Relaxed structures: Mn4GaAl

Films of Mn4GaAl with (100) faces were cut to different thicknesses. Each has the bulk's composition, and bare surfaces. Indices refer to the conventional cell of the ordered crystal (Cmmm). On the tetragonal axes of the simpler crystal in which Al and Ga aren't told apart, (100) is of the type {110}. The in-plane lattice was held at the bulk's, and all atoms relaxed.

The (100) surface of Mn4GaAl (Cmmm), 3.9 Å film, spin-polarized, relaxed in r2SCAN:
12
Lattice="8.8221 0 0 0 3.9255 0 0 0 14.9468" pbc="T T F"
Al 0 1.963 5.804
Ga 4.411 0 5.879
Mn 1.339 0 6.52
Mn 7.483 0 6.52
Mn 3.075 1.963 6.508
Mn 5.747 1.963 6.508
Mn 3.072 0 8.426
Mn 5.75 0 8.426
Mn 1.336 1.963 8.439
Mn 7.486 1.963 8.439
Ga 0 0 9.068
Al 4.411 1.963 9.143

The (100) surface of Mn4GaAl (Cmmm), 3.9 Å film, spin-polarized, relaxed in PBEsol (doubtful):
12
Lattice="8.9038 0 0 0 3.8918 0 0 0 14.9468" pbc="T T F"
Ga 4.452 0 6.267
Al 0 1.946 6.273
Mn 1.694 0 6.542
Mn 7.21 0 6.542
Mn 2.797 1.946 6.558
Mn 6.106 1.946 6.558
Mn 2.758 0 8.405
Mn 6.146 0 8.405
Mn 1.655 1.946 8.389
Mn 7.249 1.946 8.389
Ga 0 0 8.68
Al 4.452 1.946 8.674

The (100) surface of Mn4GaAl (Cmmm), 5.8 Å film, spin-polarized, relaxed in r2SCAN:
18
Lattice="8.8221 0 0 0 3.9255 0 0 0 16.8936" pbc="T T F"
Al 0 1.963 5.742
Ga 4.411 0 6.088
Mn 2.971 1.963 6.247
Mn 5.851 1.963 6.247
Mn 1.365 0 6.371
Mn 7.457 0 6.371
Ga 0 0 8.447
Mn 2.961 0 8.447
Mn 5.861 0 8.447
Mn 1.416 1.963 8.447
Al 4.411 1.963 8.447
Mn 7.406 1.963 8.447
Mn 1.365 0 10.522
Mn 7.457 0 10.522
Mn 2.971 1.963 10.646
Mn 5.851 1.963 10.646
Ga 4.411 0 10.806
Al 0 1.963 11.152

The (100) surface of Mn4GaAl (Cmmm), 5.8 Å film, spin-polarized, relaxed in PBEsol (doubtful):
18
Lattice="8.9038 0 0 0 3.8918 0 0 0 16.8936" pbc="T T F"
Ga 4.452 0 6.184
Al 0 1.946 6.197
Mn 1.69 0 6.591
Mn 7.214 0 6.591
Mn 2.796 1.946 6.577
Mn 6.108 1.946 6.577
Ga 0 0 8.447
Mn 2.937 0 8.447
Mn 5.967 0 8.447
Mn 1.529 1.946 8.447
Al 4.452 1.946 8.447
Mn 7.375 1.946 8.447
Mn 1.69 0 10.302
Mn 7.214 0 10.302
Mn 2.796 1.946 10.316
Mn 6.108 1.946 10.316
Ga 4.452 0 10.71
Al 0 1.946 10.696

The (100) surface of Mn4GaAl (Cmmm), 7.8 Å film, spin-polarized, relaxed in r2SCAN (doubtful):
24
Lattice="8.8221 0 0 0 3.9255 0 0 0 18.8405" pbc="T T F"
Al 0 1.963 5.597
Ga 4.411 0 5.727
Mn 2.988 1.963 6.149
Mn 5.834 1.963 6.149
Mn 1.372 0 6.218
Mn 7.45 0 6.218
Mn 2.888 0 8.217
Mn 5.934 0 8.217
Mn 1.508 1.963 8.218
Mn 7.314 1.963 8.218
Ga 0 0 8.52
Al 4.411 1.963 8.458
Ga 4.411 0 10.32
Al 0 1.963 10.383
Mn 1.523 0 10.623
Mn 7.299 0 10.623
Mn 2.903 1.963 10.623
Mn 5.919 1.963 10.623
Mn 3.039 0 12.623
Mn 5.783 0 12.623
Mn 1.423 1.963 12.692
Mn 7.399 1.963 12.692
Ga 0 0 13.113
Al 4.411 1.963 13.243

The (100) surface of Mn4GaAl (Cmmm), 7.8 Å film, spin-polarized, relaxed in PBEsol (doubtful):
24
Lattice="8.9038 0 0 0 3.8918 0 0 0 18.8405" pbc="T T F"
Ga 4.452 0 6.192
Al 0 1.946 6.22
Mn 1.714 0 6.58
Mn 7.189 0 6.58
Mn 2.822 1.946 6.581
Mn 6.082 1.946 6.581
Ga 0 0 8.373
Al 4.452 1.946 8.432
Mn 2.904 0 8.478
Mn 6 0 8.478
Mn 1.572 1.946 8.456
Mn 7.332 1.946 8.456
Mn 1.548 0 10.362
Mn 7.355 0 10.362
Al 0 1.946 10.409
Mn 2.88 1.946 10.384
Mn 6.024 1.946 10.384
Ga 4.452 0 10.467
Mn 2.738 0 12.261
Mn 6.166 0 12.261
Mn 1.63 1.946 12.26
Mn 7.273 1.946 12.26
Ga 0 0 12.649
Al 4.452 1.946 12.621
